Relaxed structures: Sc3GaN4

In Sc3GaN4, one Ga atom in 4 was replaced by Co, Ge or Hg. All runs used one cell of 32 atoms, in which the atoms and the lattice relaxed.

Co substituting for Ga in Sc3GaN4 (R-3m), 1 in 4, relaxed in PBE (VASP):
{"group": "R-3m", "cell": {"a": 6.325, "c": 30.264}, "sites": [["Co", "3a", 0, 0, 0], ["Ga", "9e", 0, 0.5, 0], ["N", "6c", 0, 0, 0.1235], ["N", "6c", 0, 0, 0.3726], ["N", "18h", 0.002, 0.501, 0.8766], ["N", "18h", 0.0061, 0.5031, 0.6293], ["Sc", "3b", 0, 0, 0.5], ["Sc", "6c", 0, 0, 0.2525], ["Sc", "9d", 0, 0.5, 0.5], ["Sc", "18h", 0.0029, 0.5014, 0.7463]]}

Ge substituting for Ga in Sc3GaN4 (R-3m), 1 in 4, relaxed in PBE (VASP):
{"group": "R-3m", "cell": {"a": 6.313, "c": 30.703}, "sites": [["Ga", "9e", 0, 0.5, 0], ["Ge", "3a", 0, 0, 0], ["N", "6c", 0, 0, 0.1238], ["N", "6c", 0, 0, 0.3719], ["N", "18h", 0.0012, 0.5006, 0.8767], ["N", "18h", 0.0085, 0.5043, 0.6287], ["Sc", "3b", 0, 0, 0.5], ["Sc", "6c", 0, 0, 0.2516], ["Sc", "9d", 0, 0.5, 0.5], ["Sc", "18h", 0.0014, 0.5007, 0.2513]]}

Hg substituting for Ga in Sc3GaN4 (R-3m), 1 in 4, spin-polarized, relaxed in PBE (VASP):
{"group": "R-3m", "cell": {"a": 6.407, "c": 30.772}, "sites": [["Ga", "9e", 0, 0.5, 0], ["Hg", "3a", 0, 0, 0], ["N", "6c", 0, 0, 0.1235], ["N", "6c", 0, 0, 0.3728], ["N", "18h", 0.0016, 0.5008, 0.1247], ["N", "18h", 0.0204, 0.5102, 0.375], ["Sc", "3b", 0, 0, 0.5], ["Sc", "6c", 0, 0, 0.25], ["Sc", "9d", 0, 0.5, 0.5], ["Sc", "18h", 0.0003, 0.5001, 0.7476]]}
